Relaxed structures: Sc2TaNbO8

Shear strain was applied to Sc2TaNbO8 between [010] and [100]. The strain is the decrease of the right angle between them, in hundredths of a radian. Indices refer to the conventional cell of the ordered crystal (P2). Only the atoms relaxed in the strained cells.

Sc2TaNbO8 (P2), relaxed in PBE (Quantum ESPRESSO):
{"group": "P2", "cell": {"a": 4.835, "b": 5.743, "c": 5.133, "beta": 91.21}, "sites": [["Nb", "1d", 0.5, 0.3189, 0.5], ["O", "2e", 0.2351, 0.1181, 0.3446], ["O", "2e", 0.2361, 0.8837, 0.8441], ["O", "2e", 0.2818, 0.6092, 0.3142], ["O", "2e", 0.2833, 0.393, 0.8151], ["Sc", "1a", 0, 0.1764, 0], ["Sc", "1b", 0, 0.8192, 0.5], ["Ta", "1c", 0.5, 0.6776, 0]]}

Sc2TaNbO8 (P2), relaxed in optB88-vdW (VASP):
{"group": "P2", "cell": {"a": 4.826, "b": 5.722, "c": 5.129, "beta": 91.19}, "sites": [["Nb", "1d", 0.5, 0.3182, 0.5], ["O", "2e", 0.2358, 0.1159, 0.3437], ["O", "2e", 0.2361, 0.8863, 0.843], ["O", "2e", 0.2801, 0.6072, 0.3145], ["O", "2e", 0.2819, 0.394, 0.8146], ["Sc", "1a", 0, 0.1772, 0], ["Sc", "1b", 0, 0.8196, 0.5], ["Ta", "1c", 0.5, 0.678, 0]]}

Sc2TaNbO8 (P2), +2.25% shear strain between [010] and [100], relaxed in r2SCAN (VASP):
12
Lattice="0.054 4.8215 0.0022 5.6997 0.0645 0 -0.0012 -0.112 -5.1125" pbc="T T T"
O 3.49 3.403 -4.79
O 0.704 3.59 -4.628
Nb 1.838 2.316 -3.827
Sc 4.72 4.778 -3.845
O 0.675 1.077 -3.039
O 3.482 1.336 -2.881
O 2.278 3.433 -2.229
O 5.09 3.693 -2.073
Sc 1.013 -0.008 -1.264
Ta 3.892 2.456 -1.283
O 5.06 1.186 -0.478
O 2.271 1.383 -0.323

Sc2TaNbO8 (P2), +2.25% shear strain between [010] and [100], relaxed in PBE (Quantum ESPRESSO):
12
Lattice="0.0544 4.8346 -0.0007 5.7432 0.0646 0 -0.0012 -0.1091 -5.1322" pbc="T T T"
O 3.53 3.414 -4.808
O 0.719 3.608 -4.646
Sc 4.757 4.792 -3.865
Nb 1.857 2.324 -3.843
O 0.69 1.081 -3.05
O 3.52 1.344 -2.899
O 2.288 3.442 -2.23
O 5.116 3.704 -2.084
Sc 1.014 -0.007 -1.268
Ta 3.919 2.464 -1.291
O 5.087 1.187 -0.483
O 2.279 1.387 -0.331

Sc2TaNbO8 (P2), +4.5% shear strain between [010] and [100], relaxed in r2SCAN (VASP):
12
Lattice="0.1079 4.8215 0.0022 5.6997 0.1289 0.0001 -0.0025 -0.112 -5.1125" pbc="T T T"
O 3.521 3.447 -4.793
O 0.746 3.597 -4.629
Sc 4.77 4.819 -3.859
Nb 1.862 2.307 -3.821
O 0.687 1.085 -3.038
O 3.504 1.377 -2.881
O 2.308 3.459 -2.23
O 5.13 3.749 -2.073
Sc 1.016 0.013 -1.251
Ta 3.921 2.527 -1.29
O 5.071 1.243 -0.475
O 2.294 1.407 -0.321

Sc2TaNbO8 (P2), +4.5% shear strain between [010] and [100], relaxed in PBE (Quantum ESPRESSO):
12
Lattice="0.1087 4.8346 -0.0007 5.7432 0.1293 0 -0.0025 -0.1091 -5.1322" pbc="T T T"
O 3.561 3.459 -4.813
O 0.761 3.616 -4.646
Sc 4.808 4.832 -3.88
Nb 1.881 2.314 -3.836
O 0.704 1.09 -3.047
O 3.542 1.385 -2.901
O 2.318 3.468 -2.229
O 5.156 3.76 -2.086
Sc 1.017 0.015 -1.252
Ta 3.949 2.537 -1.298
O 5.099 1.243 -0.481
O 2.301 1.41 -0.327

Sc2TaNbO8 (P2), +6.75% shear strain between [010] and [100], relaxed in r2SCAN (VASP):
12
Lattice="0.1619 4.8215 0.0022 5.6997 0.1934 0.0001 -0.0037 -0.112 -5.1125" pbc="T T T"
O 3.55 3.492 -4.798
O 0.786 3.604 -4.632
Sc 4.817 4.859 -3.872
Nb 1.885 2.301 -3.815
O 0.701 1.093 -3.036
O 3.527 1.418 -2.879
O 2.338 3.485 -2.232
O 5.169 3.805 -2.075
Ta 3.952 2.597 -1.297
Sc 1.022 0.035 -1.237
O 5.083 1.3 -0.47
O 2.317 1.429 -0.317

Sc2TaNbO8 (P2), +6.75% shear strain between [010] and [100], relaxed in PBE (Quantum ESPRESSO):
12
Lattice="0.1631 4.8346 -0.0007 5.7432 0.1939 0 -0.0037 -0.1091 -5.1322" pbc="T T T"
O 3.592 3.504 -4.819
O 0.801 3.625 -4.648
Sc 4.855 4.87 -3.895
Nb 1.905 2.307 -3.828
O 0.719 1.099 -3.043
O 3.564 1.427 -2.902
O 2.348 3.494 -2.229
O 5.194 3.815 -2.089
Ta 3.979 2.607 -1.306
Sc 1.025 0.039 -1.236
O 5.11 1.298 -0.479
O 2.323 1.432 -0.322

Sc2TaNbO8 (P2), +6.75% shear strain between [010] and [100], relaxed in optB88-vdW (VASP):
12
Lattice="0.1625 4.8262 -0.0014 5.7221 0.1936 -0.0001 -0.0037 -0.1082 -5.1278" pbc="T T T"
O 3.563 3.505 -4.807
O 0.786 3.609 -4.656
Sc 4.84 4.864 -3.887
Nb 1.894 2.306 -3.828
O 0.702 1.095 -3.043
O 3.543 1.416 -2.894
O 2.342 3.496 -2.239
O 5.191 3.814 -2.086
Ta 3.966 2.6 -1.302
Sc 1.024 0.039 -1.24
O 5.106 1.301 -0.466
O 2.325 1.426 -0.327
